Relaxed structures: HfS2

The amount of Sb in a sheet of HfS2 was varied, by putting it in place of one S atom in cells of 36, 21 and 12 atoms. In each cell the atoms and the in-plane lattice relaxed.

Sb substituting for S in a sheet of HfS2, 4.17% Sb, spin-polarized, relaxed in PBE (VASP):
36
Lattice="0 12.6199 0 -10.9291 -6.3099 0 0 0 15.9085" pbc="T T F"
Sb -9.108 -5.258 5.932
S -10.928 -2.115 6.529
S -7.288 -2.115 6.529
S -3.642 -2.103 6.515
S -9.108 1.05 6.515
S -5.465 1.052 6.507
S -1.811 1.056 6.529
S -10.92 4.214 6.529
S -7.295 4.214 6.529
S -3.644 4.207 6.515
S -5.475 7.366 6.529
S -1.822 7.362 6.507
Hf -9.108 -3.13 8.031
Hf -5.456 -3.15 7.96
Hf -7.281 -0.002 7.957
Hf -3.644 0.006 7.957
Hf -0.022 -0.013 8.031
Hf -9.108 3.145 7.96
Hf -5.469 3.151 7.957
Hf -1.83 3.16 7.96
Hf -7.264 6.297 8.031
Hf -3.642 6.316 7.957
Hf -0.005 6.308 7.957
Hf -1.817 9.461 7.957
S -7.284 -4.205 9.423
S -1.843 -1.064 9.419
S -9.108 -1.027 9.419
S -5.464 -1.048 9.408
S -7.283 2.101 9.408
S -3.647 2.102 9.408
S -0.002 2.105 9.423
S -5.443 5.246 9.419
S -9.108 5.256 9.423
S -1.822 5.262 9.408
S -3.639 8.412 9.408
S -0.003 8.411 9.408

Sb substituting for S in a sheet of HfS2, 7.14% Sb, spin-polarized, relaxed in PBE (VASP):
21
Lattice="1.8219 9.4671 0 -9.1097 -3.1557 0 0 0 15.9085" pbc="T T F"
Sb -7.288 -2.104 5.933
S -5.466 1.04 6.531
S -1.812 1.058 6.531
S -7.275 4.215 6.53
S -3.654 4.213 6.531
S 0 4.192 6.53
S -1.835 7.371 6.53
Hf 0 6.311 7.943
Hf -7.287 0.024 8.036
Hf -3.633 0.008 7.965
Hf -5.464 3.142 7.965
Hf -1.835 3.161 7.965
Hf -3.623 6.299 8.036
Hf 1.801 9.456 8.036
S -5.466 -1.051 9.425
S -7.291 2.128 9.424
S -3.644 2.104 9.427
S -0.001 2.103 9.425
S -5.465 5.259 9.425
S -1.799 5.251 9.424
S -0.019 8.4 9.424

Sb substituting for S in a sheet of HfS2, 12.5% Sb, spin-polarized, relaxed in PBE (VASP):
12
Lattice="7.2567 0 0 -3.6284 6.2845 0 0 0 15.9085" pbc="T T F"
Sb 1.814 1.047 5.95
S 5.443 1.045 6.528
S 0.002 4.191 6.528
S 3.626 4.191 6.528
Hf -1.814 3.142 7.945
Hf 1.814 3.165 8.051
Hf 0.02 6.273 8.051
Hf 3.609 6.273 8.051
S -0.005 2.098 9.445
S 3.633 2.098 9.445
S -1.814 5.231 9.445
S 1.814 5.237 9.483
